Relaxed structures: Al2PAs

In Al2PAs, one Al atom in 24 (site 3 of 6) was replaced by Zn, Ga or Ge. All runs used one cell of 48 atoms, in which the atoms and the lattice relaxed.

Al2PAs (P3m1), relaxed in r2SCAN:
{"group": "P3m1", "cell": {"a": 3.936, "c": 19.41}, "sites": [["Al", "1a", 0, 0, 0.1656], ["Al", "1a", 0, 0, 0.4991], ["Al", "1a", 0, 0, 0.8325], ["Al", "1c", "2/3", "1/3", 0.0037], ["Al", "1c", "2/3", "1/3", 0.3371], ["Al", "1c", "2/3", "1/3", 0.6613], ["As", "1a", 0, 0, 0.7058], ["As", "1c", "2/3", "1/3", 0.2102], ["As", "1c", "2/3", "1/3", 0.8768], ["P", "1a", 0, 0, 0.0429], ["P", "1a", 0, 0, 0.3763], ["P", "1c", "2/3", "1/3", 0.5386]]}

Zn substituting for Al (site 3 of 6) in Al2PAs (P3m1), 1 in 24, spin-polarized, relaxed in r2SCAN:
{"group": "P3m1", "cell": {"a": 7.852, "c": 19.477}, "sites": [["Al", "1a", 0, 0, 0.6627], ["Al", "1a", 0, 0, 0.9961], ["Al", "1c", "2/3", "1/3", 0.1673], ["Al", "1c", "2/3", "1/3", 0.5009], ["Al", "1c", "2/3", "1/3", 0.8342], ["Al", "3d", 0.0011, 0.5006, 0.3394], ["Al", "3d", 0.1656, 0.3313, 0.5016], ["Al", "3d", 0.1665, 0.3331, 0.8342], ["Al", "3d", 0.1673, 0.3346, 0.1677], ["Al", "3d", 0.5, 0, 0.6632], ["Al", "3d", 0.5001, 0.0002, 0.9956], ["As", "1a", 0, 0, 0.1228], ["As", "1a", 0, 0, 0.7894], ["As", "1c", "2/3", "1/3", 0.2937], ["As", "3d", 0.1659, 0.3318, 0.2931], ["As", "3d", 0.5, 0.0001, 0.7897], ["As", "3d", 0.5002, 0.0004, 0.1222], ["P", "1a", 0, 0, 0.463], ["P", "1c", "2/3", "1/3", 0.6236], ["P", "1c", "2/3", "1/3", 0.9565], ["P", "3d", 0.0005, 0.5003, 0.4615], ["P", "3d", 0.1666, 0.3331, 0.9566], ["P", "3d", 0.1671, 0.3341, 0.6241], ["Zn", "1a", 0, 0, 0.3434]]}

Zn substituting for Al (site 3 of 6) in Al2PAs (P3m1), 1 in 24, spin-polarized, relaxed in PBEsol:
{"group": "P3m1", "cell": {"a": 7.841, "c": 19.445}, "sites": [["Al", "1a", 0, 0, 0.6623], ["Al", "1a", 0, 0, 0.996], ["Al", "1c", "2/3", "1/3", 0.1676], ["Al", "1c", "2/3", "1/3", 0.5007], ["Al", "1c", "2/3", "1/3", 0.8343], ["Al", "3d", 0.0021, 0.501, 0.3396], ["Al", "3d", 0.1656, 0.3312, 0.5016], ["Al", "3d", 0.1665, 0.333, 0.8342], ["Al", "3d", 0.1673, 0.3346, 0.168], ["Al", "3d", 0.5001, 0.0001, 0.6629], ["Al", "3d", 0.5001, 0.0002, 0.9954], ["As", "1a", 0, 0, 0.1227], ["As", "1a", 0, 0, 0.7891], ["As", "1c", "2/3", "1/3", 0.294], ["As", "3d", 0.1647, 0.3294, 0.2935], ["As", "3d", 0.5, 0.0001, 0.7895], ["As", "3d", 0.5002, 0.0004, 0.122], ["P", "1a", 0, 0, 0.4629], ["P", "1c", "2/3", "1/3", 0.6234], ["P", "1c", "2/3", "1/3", 0.9565], ["P", "3d", 0.0007, 0.5004, 0.4617], ["P", "3d", 0.1666, 0.3331, 0.9566], ["P", "3d", 0.1671, 0.3342, 0.624], ["Zn", "1a", 0, 0, 0.3438]]}

Ga substituting for Al (site 3 of 6) in Al2PAs (P3m1), 1 in 24, relaxed in r2SCAN:
{"group": "P3m1", "cell": {"a": 7.87, "c": 19.411}, "sites": [["Al", "1a", 0, 0, 0.663], ["Al", "1a", 0, 0, 0.9963], ["Al", "1c", "2/3", "1/3", 0.1674], ["Al", "1c", "2/3", "1/3", 0.501], ["Al", "1c", "2/3", "1/3", 0.8343], ["Al", "3d", 0.0001, 0.5, 0.6629], ["Al", "3d", 0.1666, 0.3332, 0.1675], ["Al", "3d", 0.1666, 0.3332, 0.5008], ["Al", "3d", 0.1667, 0.3333, 0.8344], ["Al", "3d", 0.5, 0, 0.9963], ["Al", "3d", 0.5003, 0.0005, 0.3389], ["As", "1a", 0, 0, 0.1232], ["As", "1a", 0, 0, 0.7898], ["As", "1c", "2/3", "1/3", 0.2941], ["As", "3d", 0.0001, 0.5, 0.7898], ["As", "3d", 0.0001, 0.5, 0.1232], ["As", "3d", 0.1669, 0.3338, 0.2942], ["Ga", "1a", 0, 0, 0.3388], ["P", "1a", 0, 0, 0.4613], ["P", "1c", "2/3", "1/3", 0.6238], ["P", "1c", "2/3", "1/3", 0.957], ["P", "3d", 0.1666, 0.3332, 0.6237], ["P", "3d", 0.1667, 0.3333, 0.9571], ["P", "3d", 0.5001, 0.0002, 0.4614]]}

Ga substituting for Al (site 3 of 6) in Al2PAs (P3m1), 1 in 24, relaxed in PBEsol:
{"group": "P3m1", "cell": {"a": 7.862, "c": 19.375}, "sites": [["Al", "1a", 0, 0, 0.6627], ["Al", "1a", 0, 0, 0.996], ["Al", "1c", "2/3", "1/3", 0.1674], ["Al", "1c", "2/3", "1/3", 0.501], ["Al", "1c", "2/3", "1/3", 0.8343], ["Al", "3d", 0.0001, 0.5, 0.6626], ["Al", "3d", 0.1666, 0.3331, 0.5008], ["Al", "3d", 0.1666, 0.3331, 0.1675], ["Al", "3d", 0.1667, 0.3333, 0.8344], ["Al", "3d", 0.5, 0, 0.996], ["Al", "3d", 0.5002, 0.0005, 0.3392], ["As", "1a", 0, 0, 0.123], ["As", "1a", 0, 0, 0.7897], ["As", "1c", "2/3", "1/3", 0.2943], ["As", "3d", 0.0001, 0.5, 0.7896], ["As", "3d", 0.0001, 0.5, 0.123], ["As", "3d", 0.1668, 0.3335, 0.2944], ["Ga", "1a", 0, 0, 0.339], ["P", "1a", 0, 0, 0.4615], ["P", "1c", "2/3", "1/3", 0.6238], ["P", "1c", "2/3", "1/3", 0.9571], ["P", "3d", 0.1666, 0.3332, 0.6237], ["P", "3d", 0.1667, 0.3333, 0.9571], ["P", "3d", 0.5001, 0.0001, 0.4618]]}

Ge substituting for Al (site 3 of 6) in Al2PAs (P3m1), 1 in 24, spin-polarized, relaxed in r2SCAN:
{"group": "P3m1", "cell": {"a": 7.882, "c": 19.416}, "sites": [["Al", "1a", 0, 0, 0.6625], ["Al", "1a", 0, 0, 0.9968], ["Al", "1c", "2/3", "1/3", 0.1669], ["Al", "1c", "2/3", "1/3", 0.5017], ["Al", "1c", "2/3", "1/3", 0.834], ["Al", "3d", 0.0004, 0.5002, 0.6632], ["Al", "3d", 0.1664, 0.3329, 0.8343], ["Al", "3d", 0.1668, 0.3336, 0.501], ["Al", "3d", 0.1677, 0.3354, 0.1668], ["Al", "3d", 0.5002, 0.0004, 0.9957], ["Al", "3d", 0.5012, 0.0023, 0.3398], ["As", "1a", 0, 0, 0.1242], ["As", "1a", 0, 0, 0.7895], ["As", "1c", "2/3", "1/3", 0.2939], ["As", "3d", 0.0003, 0.5001, 0.7899], ["As", "3d", 0.1714, 0.3429, 0.2936], ["As", "3d", 0.5003, 0.0007, 0.1226], ["Ge", "1a", 0, 0, 0.3373], ["P", "1a", 0, 0, 0.4627], ["P", "1c", "2/3", "1/3", 0.6243], ["P", "1c", "2/3", "1/3", 0.9566], ["P", "3d", 0.1665, 0.3329, 0.9571], ["P", "3d", 0.1667, 0.3335, 0.6238], ["P", "3d", 0.5002, 0.0004, 0.4619]]}

Ge substituting for Al (site 3 of 6) in Al2PAs (P3m1), 1 in 24, spin-polarized, relaxed in PBEsol:
{"group": "P3m1", "cell": {"a": 7.873, "c": 19.372}, "sites": [["Al", "1a", 0, 0, 0.6621], ["Al", "1a", 0, 0, 0.9967], ["Al", "1c", "2/3", "1/3", 0.1668], ["Al", "1c", "2/3", "1/3", 0.502], ["Al", "1c", "2/3", "1/3", 0.8339], ["Al", "3d", 0.0005, 0.5003, 0.6628], ["Al", "3d", 0.1664, 0.3328, 0.8343], ["Al", "3d", 0.1667, 0.3333, 0.5008], ["Al", "3d", 0.1677, 0.3355, 0.1669], ["Al", "3d", 0.5002, 0.0003, 0.9954], ["Al", "3d", 0.5015, 0.003, 0.3404], ["As", "1a", 0, 0, 0.1243], ["As", "1a", 0, 0, 0.7893], ["As", "1c", "2/3", "1/3", 0.2939], ["As", "3d", 0.0004, 0.5002, 0.7897], ["As", "3d", 0.1714, 0.3427, 0.2941], ["As", "3d", 0.5003, 0.0006, 0.1225], ["Ge", "1a", 0, 0, 0.3371], ["P", "1a", 0, 0, 0.4622], ["P", "1c", "2/3", "1/3", 0.6245], ["P", "1c", "2/3", "1/3", 0.9566], ["P", "3d", 0.1664, 0.3328, 0.9572], ["P", "3d", 0.1666, 0.3333, 0.6236], ["P", "3d", 0.5003, 0.0006, 0.4625]]}
